Relaxed structures: LaAgO

Films of LaAgO with (100) faces were cut to different thicknesses. Each has the bulk's composition, and bare surfaces. Indices refer to the conventional cell of the ordered crystal (P4/nmm). The in-plane lattice was held at the bulk's, and all atoms relaxed.

LaAgO (P4/nmm), relaxed in PBEsol:
{"group": "P4/nmm", "origin": 2, "cell": {"a": 4.001, "c": 7.693}, "sites": [["Ag", "2c", 0.25, 0.25, 0.5639], ["La", "2c", 0.25, 0.25, 0.1589], ["O", "2a", 0.25, 0.75, 0]]}

The (100) surface of LaAgO (P4/nmm), 6.0 Å film, relaxed in r2SCAN:
9
Lattice="4.0553 0 0 0 7.7807 0 0 0 17.0008" pbc="T T F"
O 2.028 0.171 6.478
La 0 1.168 6.528
Ag 0 4.386 7.023
O 0 0.007 8.5
Ag 2.028 3.132 8.5
La 2.028 6.598 8.5
Ag 0 4.386 9.978
O 2.028 0.171 10.523
La 0 1.168 10.473

The (100) surface of LaAgO (P4/nmm), 6.0 Å film, relaxed in PBEsol:
9
Lattice="4.0009 0 0 0 7.6934 0 0 0 17.0008" pbc="T T F"
O 2 0.158 6.494
La 0 1.171 6.549
Ag 0 4.338 7.037
O 0 0.016 8.5
Ag 2 3.086 8.5
La 2 6.513 8.5
Ag 0 4.338 9.964
O 2 0.158 10.506
La 0 1.171 10.452

The (100) surface of LaAgO (P4/nmm), 8.0 Å film, relaxed in r2SCAN:
12
Lattice="4.0553 0 0 0 7.7807 0 0 0 19.0012" pbc="T T F"
O 2.028 0.423 6.425
La 0 1.422 6.588
Ag 0 4.432 7.246
La 2.028 6.711 8.313
O 0 0.129 8.459
Ag 2.028 3.252 8.761
Ag 0 4.529 10.24
O 2.028 7.652 10.542
La 0 1.07 10.688
Ag 2.028 3.349 11.755
La 2.028 6.359 12.413
O 0 7.358 12.576

The (100) surface of LaAgO (P4/nmm), 8.0 Å film, relaxed in PBEsol:
12
Lattice="4.0009 0 0 0 7.6934 0 0 0 19.0012" pbc="T T F"
O 2 0.397 6.451
La 0 1.41 6.618
Ag 0 4.377 7.263
La 2 6.618 8.331
O 0 0.13 8.473
Ag 2 3.206 8.77
Ag 0 4.488 10.231
O 2 7.564 10.529
La 0 1.076 10.67
Ag 2 3.317 11.738
La 2 6.283 12.383
O 0 7.296 12.55

The (100) surface of LaAgO (P4/nmm), 10.0 Å film, relaxed in r2SCAN:
15
Lattice="4.0553 0 0 0 7.7807 0 0 0 21.0017" pbc="T T F"
O 2.028 0.314 6.37
La 0 1.299 6.518
Ag 0 4.258 7.457
La 2.028 6.602 8.326
O 0 0.005 8.37
Ag 2.028 3.19 8.967
La 0 1.085 10.501
Ag 0 4.516 10.501
O 2.028 7.59 10.501
Ag 2.028 3.19 12.034
O 0 0.005 12.632
La 2.028 6.602 12.676
Ag 0 4.258 13.545
La 0 1.299 14.483
O 2.028 0.314 14.631

The (100) surface of LaAgO (P4/nmm), 10.0 Å film, relaxed in PBEsol:
15
Lattice="4.0009 0 0 0 7.6934 0 0 0 21.0017" pbc="T T F"
O 2 0.296 6.41
La 0 1.304 6.567
Ag 0 4.215 7.476
O 0 0.007 8.396
La 2 6.523 8.351
Ag 2 3.156 8.975
La 0 1.099 10.501
Ag 0 4.433 10.501
O 2 7.495 10.501
Ag 2 3.156 12.026
O 0 0.007 12.606
La 2 6.523 12.651
Ag 0 4.215 13.526
La 0 1.304 14.434
O 2 0.296 14.592

The (100) surface of LaAgO (P4/nmm), 12.0 Å film, relaxed in r2SCAN:
18
Lattice="4.0553 0 0 0 7.7807 0 0 0 23.0021" pbc="T T F"
O 2.028 0.643 6.333
La 0 1.638 6.532
Ag 0 4.478 7.663
La 2.028 6.88 8.221
O 0 0.279 8.335
Ag 2.028 3.436 9.12
O 2.028 7.769 10.415
La 0 1.237 10.562
Ag 0 4.545 10.697
Ag 2.028 3.236 12.305
La 2.028 6.544 12.441
O 0 0.012 12.587
Ag 0 4.345 13.882
O 2.028 7.502 14.667
La 0 0.901 14.781
Ag 2.028 3.302 15.339
La 2.028 6.143 16.47
O 0 7.138 16.669

The (100) surface of LaAgO (P4/nmm), 12.0 Å film, relaxed in PBEsol:
18
Lattice="4.0009 0 0 0 7.6934 0 0 0 23.0021" pbc="T T F"
O 2 0.595 6.385
La 0 1.603 6.582
Ag 0 4.413 7.673
La 2 6.774 8.27
O 0 0.267 8.373
Ag 2 3.387 9.14
O 2 7.678 10.428
La 0 1.237 10.57
Ag 0 4.489 10.708
Ag 2 3.204 12.294
La 2 6.456 12.432
O 0 0.015 12.574
Ag 0 4.306 13.862
O 2 7.427 14.629
La 0 0.92 14.732
Ag 2 3.281 15.329
La 2 6.091 16.42
O 0 7.098 16.618
